Relaxed structures: TaNb2MoC4

The Nb and Ta atoms of TaNb2MoC4 were arranged in different patterns on the sites that they share. All patterns used one cell of 16 atoms with 6 of these sites, and the atoms and the lattice relaxed.

TaNb2MoC4 (P-1), C2/m order, relaxed in r2SCAN:
{"group": "P-1", "cell": {"a": 3.138, "b": 5.427, "c": 5.483, "alpha": 80.36, "beta": 89.98, "gamma": 73.21}, "sites": [["C", "2i", 0.1241, 0.7516, 0.3717], ["C", "2i", 0.3764, 0.2475, 0.1221], ["Mo", "1f", 0.5, 0, 0.5], ["Nb", "2i", 0.244, 0.5124, 0.7421], ["Ta", "1a", 0, 0, 0]]}

TaNb2MoC4 (P-1), C2/m order, relaxed in PBEsol:
{"group": "P-1", "cell": {"a": 3.119, "b": 5.398, "c": 5.434, "alpha": 80.35, "beta": 89.98, "gamma": 73.24}, "sites": [["C", "2i", 0.1237, 0.7525, 0.3732], ["C", "2i", 0.3764, 0.2476, 0.1236], ["Mo", "1f", 0.5, 0, 0.5], ["Nb", "2i", 0.2457, 0.5084, 0.7444], ["Ta", "1a", 0, 0, 0]]}

TaNb2MoC4 (P1), P1 order, relaxed in PBEsol:
16
Lattice="-5.1733 1.5579 0.0046 0.0035 6.2433 -0.0076 0.9533 -3.1147 -5.3469" pbc="T T T"
C -0.459 -1.549 -4.669
C -0.445 1.565 -4.674
Nb -1.848 0.025 -3.988
Ta -1.843 3.121 -3.996
C -3.261 1.581 -3.384
C -3.313 4.672 -3.338
Mo -4.636 0.098 -2.642
Mo -4.697 2.988 -2.642
C -0.961 -0.008 -1.995
C -0.902 3.124 -2.026
Nb -2.418 1.555 -1.374
Nb -2.382 4.712 -1.376
C -3.763 3.131 -0.664
C -3.763 6.234 -0.647
Nb -5.168 1.553 -0.007
Ta -0.004 3.118 -0.019

TaNb2MoC4 (P-1), P-1 order, relaxed in PBEsol:
{"group": "P-1", "cell": {"a": 5.405, "b": 6.246, "c": 6.253, "alpha": 60.23, "beta": 73.16, "gamma": 73.34}, "sites": [["C", "2i", 0.2454, 0.3795, 0.6214], ["C", "2i", 0.2508, 0.3768, 0.1237], ["C", "2i", 0.2511, 0.873, 0.1268], ["C", "2i", 0.2546, 0.8686, 0.6294], ["Mo", "2i", 0.0076, 0.2292, 0.4999], ["Nb", "2i", 0.0009, 0.2487, 0.0011], ["Nb", "2i", 0.4902, 0.0014, 0.2558], ["Ta", "2i", 0.4952, 0.4975, 0.2537]]}

TaNb2MoC4 (P1), Cm order, relaxed in r2SCAN:
16
Lattice="-5.1964 1.5696 -0.0014 0.0013 6.2826 0.0007 0.9502 -3.1417 -5.3982" pbc="T T T"
C -0.477 -1.571 -4.708
C -0.476 1.57 -4.707
Ta -1.888 -0.001 -4.036
Ta -1.888 3.14 -4.036
C -3.3 1.57 -3.401
C -3.299 4.712 -3.401
Mo -4.634 3.142 -2.643
Mo -4.633 6.284 -2.643
C -0.949 -0.001 -2.047
C -0.949 3.141 -2.047
Nb -2.444 1.568 -1.381
Nb -2.443 4.709 -1.381
C -3.771 3.14 -0.64
C -3.77 6.281 -0.639
Nb 0.006 0 -0.042
Nb 0.006 3.142 -0.042

TaNb2MoC4 (P1), Cm order, relaxed in PBEsol:
16
Lattice="-5.1672 1.5602 -0.0041 0.0008 6.2433 0.0002 0.9425 -3.1217 -5.3508" pbc="T T T"
C -0.471 -1.561 -4.664
C -0.471 1.56 -4.664
Ta -1.882 0 -4.014
Ta -1.881 3.122 -4.014
C -3.291 1.561 -3.363
C -3.291 4.682 -3.363
Mo -4.637 3.122 -2.627
Mo -4.637 6.243 -2.626
C -0.939 0 -2.03
C -0.939 3.121 -2.03
Nb -2.402 1.56 -1.368
Nb -2.402 4.681 -1.367
C -3.75 3.121 -0.65
C -3.75 6.243 -0.65
Nb 0.005 0 -0.028
Nb 0.005 3.122 -0.028
